Crystal record: YIn2S3 (P-3m1)

YIn2S3 was derived from YSc2S3 (P-3m1) by replacing Sc by In.

We optimised the atoms and lattice with plane-wave PBEsol in our DFT code, keeping the symmetry. For comparison we relaxed it with the hybrid HSE06 (our DFT code) and the machine-learned potential PET-OMat-S.

Computing times, on virtual CPUs of a shared AMD EPYC server
Method | k-points | One run
PBEsol (our DFT code) | 12×12×4 | 27 s on 1 CPU
r2SCAN (our DFT code) | 12×12×4 | 29 s on 1 CPU
TM (VASP) | 12×12×4 | not given
HSE06 (our DFT code) | 10×10×3 | 44 s on 4 CPUs
HSE06 (VASP) | 10×10×4 | not given
PET-OMat-S | n/a | 1.1 s on 1 CPU
One run is the wall time to compute the 6-atom cell from scratch, at fixed geometry with those k-points, plus any analysis of its bands, orbitals and charges, which differs between methods. HSE06 (VASP) takes its exact exchange from every second k-point along each axis.

A machine-learned potential finds that this structure, once disturbed, distorts and gains at least 7 meV per atom. The formation energy's elemental references include the S8 molecule. HSE06 tends to make a metal's bands too wide and its moments too large, so a GGA is often nearer to measurement. The density of states is a broadened average over interpolated bands, and can be 20% or more from the value at the Fermi level itself.

{"space_group": "P-3m1 (No. 164)", "abc_angstrom": [3.934, 3.934, 10.575], "angles": [90, 90, 120], "sites": [["S", "1b", 0, 0, 0.5], ["S", "2d", 0.6667, 0.3333, 0.1425], ["In", "2d", 0.3333, 0.6667, 0.3438], ["Y", "1a", 0, 0, 0]]}

At 0 K, PBEsol finds no imaginary vibration at the zone centre, though r2SCAN in our DFT code finds it unstable, with imaginary vibration at the zone centre (down to 59i cm⁻¹).

Property | Method and value
Formation energy (eV/atom) | PBEsol gives −1.059, HSE06 gives −1.115, PET-OMat-S gives −1.036
Volume per atom (Å³) | PBEsol gives 23.62, HSE06 gives 24.73, PET-OMat-S gives 25.18
Bulk modulus (GPa) | PBEsol gives 49, HSE06 gives 48, PET-OMat-S gives 45
Density of states at E_F (states/eV per atom) | PBEsol gives 0.38, HSE06 gives 0.34
Shear modulus (GPa) | PBEsol gives 23, HSE06 gives 19, PET-OMat-S gives 19
Debye temperature from elasticity (K) | PBEsol gives 250, HSE06 gives 234, PET-OMat-S gives 230

It has no band gap in PBEsol, and the states at the Fermi level are mainly In s and S p. It has none in HSE06 either.